Relaxed structures: W3MoIr2Cu2

Biaxial strain was applied to W3MoIr2Cu2 in the (010) plane. Positive strain is tensile. Indices refer to the conventional cell of the ordered crystal (Pm). The atoms and the rest of the lattice relaxed, so that the only stress is the imposed one.

W3MoIr2Cu2 (Pm), relaxed in PBEsol (VASP):
{"group": "Pm", "cell": {"a": 5.336, "b": 4.429, "c": 5.485, "beta": 118.82}, "sites": [["Cu", "1a", 0.42, 0, 0.3411], ["Cu", "1b", 0.5801, 0.5, 0.6586], ["Ir", "1a", 0.9165, 0, 0.3335], ["Ir", "1b", 0.0847, 0.5, 0.668], ["Mo", "1a", 0.915, 0, 0.8329], ["W", "1a", 0.4092, 0, 0.8303], ["W", "1b", 0.0847, 0.5, 0.1675], ["W", "1b", 0.5898, 0.5, 0.168]]}

W3MoIr2Cu2 (Pm), -3% biaxial strain in the (010) plane, relaxed in r2SCAN (VASP):
{"group": "Pm", "cell": {"a": 5.194, "b": 4.538, "c": 5.341, "beta": 118.48}, "sites": [["Cu", "1a", 0.4177, 0, 0.3393], ["Cu", "1b", 0.5824, 0.5, 0.6603], ["Ir", "1a", 0.9169, 0, 0.337], ["Ir", "1b", 0.0843, 0.5, 0.6646], ["Mo", "1a", 0.911, 0, 0.8337], ["W", "1a", 0.4057, 0, 0.8311], ["W", "1b", 0.0884, 0.5, 0.1664], ["W", "1b", 0.5936, 0.5, 0.1676]]}

W3MoIr2Cu2 (Pm), -3% biaxial strain in the (010) plane, relaxed in PBEsol (VASP):
{"group": "Pm", "cell": {"a": 5.176, "b": 4.518, "c": 5.321, "beta": 118.82}, "sites": [["Cu", "1a", 0.4173, 0, 0.3368], ["Cu", "1b", 0.5829, 0.5, 0.663], ["Ir", "1a", 0.9169, 0, 0.3357], ["Ir", "1b", 0.0841, 0.5, 0.6658], ["Mo", "1a", 0.9129, 0, 0.8317], ["W", "1a", 0.41, 0, 0.8302], ["W", "1b", 0.0862, 0.5, 0.168], ["W", "1b", 0.5897, 0.5, 0.1688]]}

W3MoIr2Cu2 (Pm), -1.5% biaxial strain in the (010) plane, relaxed in r2SCAN (VASP):
{"group": "Pm", "cell": {"a": 5.275, "b": 4.494, "c": 5.424, "beta": 118.48}, "sites": [["Cu", "1a", 0.4192, 0, 0.3412], ["Cu", "1b", 0.5808, 0.5, 0.6584], ["Ir", "1a", 0.9169, 0, 0.3359], ["Ir", "1b", 0.0844, 0.5, 0.6658], ["Mo", "1a", 0.9125, 0, 0.8342], ["W", "1a", 0.4055, 0, 0.8312], ["W", "1b", 0.0871, 0.5, 0.1662], ["W", "1b", 0.5935, 0.5, 0.1672]]}

W3MoIr2Cu2 (Pm), -1.5% biaxial strain in the (010) plane, relaxed in PBEsol (VASP):
{"group": "Pm", "cell": {"a": 5.256, "b": 4.474, "c": 5.403, "beta": 118.82}, "sites": [["Cu", "1a", 0.4186, 0, 0.3388], ["Cu", "1b", 0.5816, 0.5, 0.661], ["Ir", "1a", 0.9168, 0, 0.3349], ["Ir", "1b", 0.0843, 0.5, 0.6667], ["Mo", "1a", 0.9141, 0, 0.8323], ["W", "1a", 0.4096, 0, 0.8303], ["W", "1b", 0.0852, 0.5, 0.1676], ["W", "1b", 0.5897, 0.5, 0.1684]]}

W3MoIr2Cu2 (Pm), +1.5% biaxial strain in the (010) plane, relaxed in r2SCAN (VASP):
{"group": "Pm", "cell": {"a": 5.435, "b": 4.404, "c": 5.589, "beta": 118.48}, "sites": [["Cu", "1a", 0.4221, 0, 0.3453], ["Cu", "1b", 0.5777, 0.5, 0.6537], ["Ir", "1a", 0.9161, 0, 0.3322], ["Ir", "1b", 0.0856, 0.5, 0.6699], ["Mo", "1a", 0.914, 0, 0.8352], ["W", "1a", 0.4052, 0, 0.8305], ["W", "1b", 0.0862, 0.5, 0.1666], ["W", "1b", 0.593, 0.5, 0.1666]]}

W3MoIr2Cu2 (Pm), +1.5% biaxial strain in the (010) plane, relaxed in PBEsol (VASP):
{"group": "Pm", "cell": {"a": 5.416, "b": 4.384, "c": 5.568, "beta": 118.82}, "sites": [["Cu", "1a", 0.4213, 0, 0.3435], ["Cu", "1b", 0.5787, 0.5, 0.656], ["Ir", "1a", 0.9159, 0, 0.3317], ["Ir", "1b", 0.0855, 0.5, 0.67], ["Mo", "1a", 0.9154, 0, 0.8333], ["W", "1a", 0.4091, 0, 0.83], ["W", "1b", 0.0846, 0.5, 0.1677], ["W", "1b", 0.5896, 0.5, 0.1678]]}

W3MoIr2Cu2 (Pm), +3% biaxial strain in the (010) plane, relaxed in r2SCAN (VASP):
{"group": "Pm", "cell": {"a": 5.516, "b": 4.355, "c": 5.671, "beta": 118.48}, "sites": [["Cu", "1a", 0.4237, 0, 0.3474], ["Cu", "1b", 0.5759, 0.5, 0.651], ["Ir", "1a", 0.9157, 0, 0.33], ["Ir", "1b", 0.0867, 0.5, 0.6729], ["Mo", "1a", 0.913, 0, 0.8357], ["W", "1a", 0.406, 0, 0.8301], ["W", "1b", 0.0874, 0.5, 0.167], ["W", "1b", 0.5918, 0.5, 0.1659]]}

W3MoIr2Cu2 (Pm), +3% biaxial strain in the (010) plane, relaxed in PBEsol (VASP):
{"group": "Pm", "cell": {"a": 5.496, "b": 4.335, "c": 5.65, "beta": 118.82}, "sites": [["Cu", "1a", 0.4228, 0, 0.3458], ["Cu", "1b", 0.5771, 0.5, 0.6532], ["Ir", "1a", 0.9152, 0, 0.3297], ["Ir", "1b", 0.0865, 0.5, 0.6724], ["Mo", "1a", 0.9146, 0, 0.8337], ["W", "1a", 0.4097, 0, 0.8294], ["W", "1b", 0.0856, 0.5, 0.1682], ["W", "1b", 0.5886, 0.5, 0.1674]]}

W3MoIr2Cu2 (Pm), +3% biaxial strain in the (010) plane, other dimensions held, relaxed in r2SCAN (VASP):
{"group": "Pm", "cell": {"a": 5.516, "b": 4.45, "c": 5.671, "beta": 118.48}, "sites": [["Cu", "1a", 0.4222, 0, 0.3453], ["Cu", "1b", 0.5772, 0.5, 0.6532], ["Ir", "1a", 0.9161, 0, 0.3315], ["Ir", "1b", 0.0865, 0.5, 0.6709], ["Mo", "1a", 0.9163, 0, 0.8373], ["W", "1a", 0.4016, 0, 0.8309], ["W", "1b", 0.0843, 0.5, 0.1651], ["W", "1b", 0.5958, 0.5, 0.1659]]}

W3MoIr2Cu2 (Pm), +3% biaxial strain in the (010) plane, other dimensions held, relaxed in PBEsol (VASP):
{"group": "Pm", "cell": {"a": 5.496, "b": 4.43, "c": 5.65, "beta": 118.82}, "sites": [["Cu", "1a", 0.4212, 0, 0.3433], ["Cu", "1b", 0.5786, 0.5, 0.6559], ["Ir", "1a", 0.9156, 0, 0.3309], ["Ir", "1b", 0.0863, 0.5, 0.6708], ["Mo", "1a", 0.9173, 0, 0.8347], ["W", "1a", 0.4066, 0, 0.8304], ["W", "1b", 0.0831, 0.5, 0.1669], ["W", "1b", 0.5913, 0.5, 0.167]]}
